Relaxed structures: Rh2Al3

The crystal structure of Rh2Al3 was changed from I4/mmm to Fddd or P-3m1. The composition was held, and the atoms and the lattice relaxed within each structure's symmetry.

Rh2Al3 (I4/mmm), unstable to distortion according to a learned potential, relaxed in r2SCAN (VASP):
{"group": "I4/mmm", "cell": {"a": 3.1, "c": 14.252}, "sites": [["Al", "2a", 0, 0, 0], ["Al", "4e", 0, 0, 0.1943], ["Rh", "4e", 0, 0, 0.3949]]}

Rh2Al3 (I4/mmm), unstable to distortion according to a learned potential, relaxed in PBEsol (Quantum ESPRESSO):
{"group": "I4/mmm", "cell": {"a": 3.102, "c": 14.188}, "sites": [["Al", "2a", 0, 0, 0], ["Al", "4e", 0, 0, 0.1943], ["Rh", "4e", 0, 0, 0.395]]}

Rh2Al3 (I4/mmm), unstable to distortion according to a learned potential, relaxed in LAK (VASP):
{"group": "I4/mmm", "cell": {"a": 3.126, "c": 14.363}, "sites": [["Al", "2a", 0, 0, 0], ["Al", "4e", 0, 0, 0.1951], ["Rh", "4e", 0, 0, 0.3943]]}

Rh2Al3 (Fddd), relaxed in r2SCAN (VASP):
{"group": "Fddd", "origin": 2, "cell": {"a": 4.835, "b": 8.72, "c": 13.206}, "sites": [["Al", "8b", 0.125, 0.125, 0.625], ["Al", "16g", 0.125, 0.125, 0.0135], ["Rh", "16g", 0.125, 0.125, 0.436]]}

Rh2Al3 (Fddd), relaxed in PBEsol (Quantum ESPRESSO):
{"group": "Fddd", "origin": 2, "cell": {"a": 4.82, "b": 8.715, "c": 13.222}, "sites": [["Al", "8b", 0.125, 0.125, 0.625], ["Al", "16g", 0.125, 0.125, 0.0125], ["Rh", "16g", 0.125, 0.125, 0.4362]]}

Rh2Al3 (P-3m1), relaxed in LAK (VASP):
{"group": "P-3m1", "cell": {"a": 4.194, "c": 5.14}, "sites": [["Al", "1a", 0, 0, 0], ["Al", "2d", "1/3", "2/3", 0.6452], ["Rh", "2d", "1/3", "2/3", 0.1583]]}
